Relaxed structures: Nb3Si2

The amount of Li in Nb3Si2 was varied, by putting it in place of one Si atom in cells of 60, 40 and 20 atoms. In each cell the atoms and the lattice relaxed.

Nb3Si2 (P4/mbm), relaxed in LDA (VASP):
{"group": "P4/mbm", "cell": {"a": 6.689, "c": 3.466}, "sites": [["Nb", "2a", 0, 0, 0], ["Nb", "4h", 0.171, 0.671, 0.5], ["Si", "4g", 0.1279, 0.3721, 0]]}

Nb3Si2 (P4/mbm), relaxed in mBEEF (VASP):
{"group": "P4/mbm", "cell": {"a": 6.682, "c": 3.49}, "sites": [["Nb", "2a", 0, 0, 0], ["Nb", "4h", 0.1722, 0.6722, 0.5], ["Si", "4g", 0.1272, 0.3728, 0]]}

Li substituting for Si in Nb3Si2 (P4/mbm), 4.17% Li, relaxed in r2SCAN (our DFT code):
{"group": "Imm2", "cell": {"a": 9.539, "b": 20.945, "c": 9.524}, "sites": [["Li", "2b", 0, 0.5, 0.3746], ["Nb", "4c", 0.2487, 0, 0.7498], ["Nb", "4c", 0.249, 0.5, 0.7504], ["Nb", "4d", 0, 0.0832, 0.8278], ["Nb", "4d", 0, 0.0833, 0.172], ["Nb", "4d", 0, 0.2499, 0.8284], ["Nb", "4d", 0, 0.2503, 0.1727], ["Nb", "4d", 0, 0.4163, 0.1674], ["Nb", "4d", 0, 0.4172, 0.8267], ["Nb", "8e", 0.1708, 0.0832, 0.4996], ["Nb", "8e", 0.1714, 0.2501, 0.4995], ["Nb", "8e", 0.1761, 0.4161, 0.5031], ["Nb", "8e", 0.2495, 0.3332, 0.7498], ["Nb", "8e", 0.2499, 0.3337, 0.2506], ["Si", "2a", 0, 0, 0.3725], ["Si", "2a", 0, 0, 0.6265], ["Si", "2b", 0, 0.5, 0.6198], ["Si", "4c", 0.1267, 0.5, 0.0014], ["Si", "4c", 0.1275, 0, 0.0001], ["Si", "4d", 0, 0.1665, 0.6269], ["Si", "4d", 0, 0.1667, 0.3728], ["Si", "4d", 0, 0.3332, 0.6268], ["Si", "4d", 0, 0.3363, 0.3733], ["Si", "8e", 0.1263, 0.1671, 0.0007], ["Si", "8e", 0.1267, 0.3336, 0.0002]]}

Li substituting for Si in Nb3Si2 (P4/mbm), 4.17% Li, relaxed in PBEsol (our DFT code):
{"group": "Imm2", "cell": {"a": 9.495, "b": 20.773, "c": 9.48}, "sites": [["Li", "2b", 0, 0.5, 0.3746], ["Nb", "4c", 0.2489, 0.5, 0.7504], ["Nb", "4c", 0.2491, 0, 0.75], ["Nb", "4d", 0, 0.0832, 0.8285], ["Nb", "4d", 0, 0.0833, 0.1714], ["Nb", "4d", 0, 0.25, 0.8289], ["Nb", "4d", 0, 0.2503, 0.1722], ["Nb", "4d", 0, 0.4165, 0.1674], ["Nb", "4d", 0, 0.4172, 0.8272], ["Nb", "8e", 0.1703, 0.0832, 0.4997], ["Nb", "8e", 0.1709, 0.25, 0.4995], ["Nb", "8e", 0.1754, 0.4161, 0.5027], ["Nb", "8e", 0.2495, 0.3333, 0.7498], ["Nb", "8e", 0.2499, 0.3337, 0.2505], ["Si", "2a", 0, 0, 0.3719], ["Si", "2a", 0, 0, 0.6274], ["Si", "2b", 0, 0.5, 0.6199], ["Si", "4c", 0.1274, 0.5, 0.0014], ["Si", "4c", 0.128, 0, 0.0002], ["Si", "4d", 0, 0.1665, 0.6275], ["Si", "4d", 0, 0.1666, 0.3721], ["Si", "4d", 0, 0.3332, 0.6272], ["Si", "4d", 0, 0.3362, 0.3727], ["Si", "8e", 0.127, 0.1671, 0.0006], ["Si", "8e", 0.1273, 0.3336, 0.0002]]}

Li substituting for Si in Nb3Si2 (P4/mbm), 4.17% Li, relaxed in HSE06 (our DFT code):
{"group": "Imm2", "cell": {"a": 9.496, "b": 20.889, "c": 9.479}, "sites": [["Li", "2b", 0, 0.5, 0.3749], ["Nb", "4c", 0.2488, 0, 0.7498], ["Nb", "4c", 0.2489, 0.5, 0.7503], ["Nb", "4d", 0, 0.0832, 0.8275], ["Nb", "4d", 0, 0.0834, 0.1722], ["Nb", "4d", 0, 0.2499, 0.8283], ["Nb", "4d", 0, 0.2503, 0.1729], ["Nb", "4d", 0, 0.4164, 0.1675], ["Nb", "4d", 0, 0.4172, 0.8266], ["Nb", "8e", 0.171, 0.0832, 0.4996], ["Nb", "8e", 0.1717, 0.2501, 0.4994], ["Nb", "8e", 0.1763, 0.4161, 0.5031], ["Nb", "8e", 0.2495, 0.3333, 0.7498], ["Nb", "8e", 0.2499, 0.3338, 0.2506], ["Si", "2a", 0, 0, 0.3719], ["Si", "2a", 0, 0, 0.6269], ["Si", "2b", 0, 0.5, 0.6199], ["Si", "4c", 0.1272, 0.5, 0.0015], ["Si", "4c", 0.128, 0, 0.0001], ["Si", "4d", 0, 0.1665, 0.6274], ["Si", "4d", 0, 0.1667, 0.3723], ["Si", "4d", 0, 0.3332, 0.6272], ["Si", "4d", 0, 0.3363, 0.3728], ["Si", "8e", 0.1268, 0.1671, 0.0007], ["Si", "8e", 0.1271, 0.3336, 0.0002]]}

Li substituting for Si in Nb3Si2 (P4/mbm), 6.25% Li, relaxed in r2SCAN (our DFT code):
{"group": "Imm2", "cell": {"a": 9.544, "b": 13.96, "c": 9.519}, "sites": [["Li", "2a", 0, 0, 0.6252], ["Nb", "4c", 0.2483, 0.5, 0.2501], ["Nb", "4c", 0.2491, 0, 0.2494], ["Nb", "4d", 0, 0.1243, 0.1733], ["Nb", "4d", 0, 0.1253, 0.8323], ["Nb", "4d", 0, 0.3745, 0.8266], ["Nb", "4d", 0, 0.3754, 0.1721], ["Nb", "8e", 0.1708, 0.3749, 0.5012], ["Nb", "8e", 0.1764, 0.1259, 0.4969], ["Nb", "8e", 0.2498, 0.2506, 0.2498], ["Si", "2a", 0, 0, 0.3804], ["Si", "2b", 0, 0.5, 0.3739], ["Si", "2b", 0, 0.5, 0.6275], ["Si", "4c", 0.1268, 0, 0.9985], ["Si", "4c", 0.1271, 0.5, 0.9992], ["Si", "4d", 0, 0.2456, 0.6268], ["Si", "4d", 0, 0.2503, 0.3733], ["Si", "8e", 0.1258, 0.2492, 0.9995]]}

Li substituting for Si in Nb3Si2 (P4/mbm), 6.25% Li, relaxed in PBEsol (our DFT code):
{"group": "Imm2", "cell": {"a": 9.499, "b": 13.845, "c": 9.474}, "sites": [["Li", "2b", 0, 0.5, 0.3748], ["Nb", "4c", 0.2487, 0, 0.7501], ["Nb", "4c", 0.2489, 0.5, 0.7506], ["Nb", "4d", 0, 0.1246, 0.8283], ["Nb", "4d", 0, 0.1255, 0.1729], ["Nb", "4d", 0, 0.375, 0.1679], ["Nb", "4d", 0, 0.3758, 0.8269], ["Nb", "8e", 0.1704, 0.1251, 0.4988], ["Nb", "8e", 0.1759, 0.3742, 0.5028], ["Nb", "8e", 0.2498, 0.2494, 0.7503], ["Si", "2a", 0, 0, 0.3719], ["Si", "2a", 0, 0, 0.6268], ["Si", "2b", 0, 0.5, 0.6197], ["Si", "4c", 0.1275, 0.5, 0.0015], ["Si", "4c", 0.1276, 0, 0.0008], ["Si", "4d", 0, 0.2498, 0.6272], ["Si", "4d", 0, 0.2543, 0.3725], ["Si", "8e", 0.1265, 0.2509, 0.0005]]}

Li substituting for Si in Nb3Si2 (P4/mbm), 6.25% Li, relaxed in HSE06 (our DFT code):
{"group": "Imm2", "cell": {"a": 9.5, "b": 13.924, "c": 9.474}, "sites": [["Li", "2a", 0, 0, 0.6251], ["Nb", "4c", 0.2485, 0.5, 0.25], ["Nb", "4c", 0.2491, 0, 0.2495], ["Nb", "4d", 0, 0.1243, 0.1735], ["Nb", "4d", 0, 0.1253, 0.8323], ["Nb", "4d", 0, 0.3745, 0.8265], ["Nb", "4d", 0, 0.3754, 0.1723], ["Nb", "8e", 0.171, 0.3749, 0.5011], ["Nb", "8e", 0.1765, 0.1258, 0.4969], ["Nb", "8e", 0.2498, 0.2507, 0.2498], ["Si", "2a", 0, 0, 0.3804], ["Si", "2b", 0, 0.5, 0.3735], ["Si", "2b", 0, 0.5, 0.6279], ["Si", "4c", 0.1273, 0, 0.9984], ["Si", "4c", 0.1276, 0.5, 0.9993], ["Si", "4d", 0, 0.2456, 0.6273], ["Si", "4d", 0, 0.2503, 0.3729], ["Si", "8e", 0.1262, 0.2492, 0.9995]]}

Li substituting for Si in Nb3Si2 (P4/mbm), 12.5% Li, relaxed in r2SCAN (our DFT code):
{"group": "Imm2", "cell": {"a": 6.943, "b": 9.571, "c": 9.526}, "sites": [["Li", "2b", 0, 0.5, 0.6245], ["Nb", "4c", 0.2484, 0, 0.9198], ["Nb", "4c", 0.2487, 0.5, 0.0764], ["Nb", "4d", 0, 0.2482, 0.4996], ["Nb", "4d", 0, 0.2508, 0.0013], ["Nb", "8e", 0.2481, 0.1752, 0.2517], ["Si", "2a", 0, 0, 0.1235], ["Si", "2a", 0, 0, 0.3756], ["Si", "2b", 0, 0.5, 0.8687], ["Si", "4d", 0, 0.1263, 0.7504], ["Si", "4d", 0, 0.3748, 0.2529]]}

Li substituting for Si in Nb3Si2 (P4/mbm), 12.5% Li, relaxed in PBEsol (our DFT code):
{"group": "Imm2", "cell": {"a": 6.886, "b": 9.524, "c": 9.477}, "sites": [["Li", "2b", 0, 0.5, 0.6245], ["Nb", "4c", 0.2487, 0.5, 0.0766], ["Nb", "4c", 0.2488, 0, 0.92], ["Nb", "4d", 0, 0.2484, 0.4998], ["Nb", "4d", 0, 0.2508, 0.0014], ["Nb", "8e", 0.2482, 0.1747, 0.2513], ["Si", "2a", 0, 0, 0.1229], ["Si", "2a", 0, 0, 0.3761], ["Si", "2b", 0, 0.5, 0.8689], ["Si", "4d", 0, 0.1269, 0.7506], ["Si", "4d", 0, 0.3742, 0.2528]]}

Li substituting for Si in Nb3Si2 (P4/mbm), 12.5% Li, relaxed in LDA (VASP):
{"group": "Imm2", "cell": {"a": 6.867, "b": 9.499, "c": 9.455}, "sites": [["Li", "2b", 0, 0.5, 0.3755], ["Nb", "4c", 0.2486, 0.5, 0.9235], ["Nb", "4c", 0.2491, 0, 0.0795], ["Nb", "4d", 0, 0.2489, 0.4999], ["Nb", "4d", 0, 0.2508, 0.9987], ["Nb", "8e", 0.2484, 0.1746, 0.749], ["Si", "2a", 0, 0, 0.6239], ["Si", "2a", 0, 0, 0.877], ["Si", "2b", 0, 0.5, 0.1314], ["Si", "4d", 0, 0.1269, 0.2493], ["Si", "4d", 0, 0.3742, 0.7471]]}

Li substituting for Si in Nb3Si2 (P4/mbm), 12.5% Li, relaxed in mBEEF (VASP):
{"group": "Imm2", "cell": {"a": 6.907, "b": 9.502, "c": 9.457}, "sites": [["Li", "2b", 0, 0.5, 0.625], ["Nb", "4c", 0.2483, 0, 0.9201], ["Nb", "4c", 0.2487, 0.5, 0.0757], ["Nb", "4d", 0, 0.2482, 0.4995], ["Nb", "4d", 0, 0.2508, 0.0014], ["Nb", "8e", 0.2481, 0.1757, 0.2518], ["Si", "2a", 0, 0, 0.1234], ["Si", "2a", 0, 0, 0.3756], ["Si", "2b", 0, 0.5, 0.8684], ["Si", "4d", 0, 0.1263, 0.7504], ["Si", "4d", 0, 0.375, 0.253]]}

Li substituting for Si in Nb3Si2 (P4/mbm), 12.5% Li, relaxed in HSE06 (our DFT code):
{"group": "Imm2", "cell": {"a": 6.925, "b": 9.527, "c": 9.48}, "sites": [["Li", "2b", 0, 0.5, 0.6247], ["Nb", "4c", 0.2485, 0, 0.9197], ["Nb", "4c", 0.2487, 0.5, 0.0763], ["Nb", "4d", 0, 0.2483, 0.4996], ["Nb", "4d", 0, 0.2509, 0.0012], ["Nb", "8e", 0.2481, 0.1754, 0.2519], ["Si", "2a", 0, 0, 0.123], ["Si", "2a", 0, 0, 0.3759], ["Si", "2b", 0, 0.5, 0.8686], ["Si", "4d", 0, 0.1267, 0.7504], ["Si", "4d", 0, 0.3746, 0.2531]]}
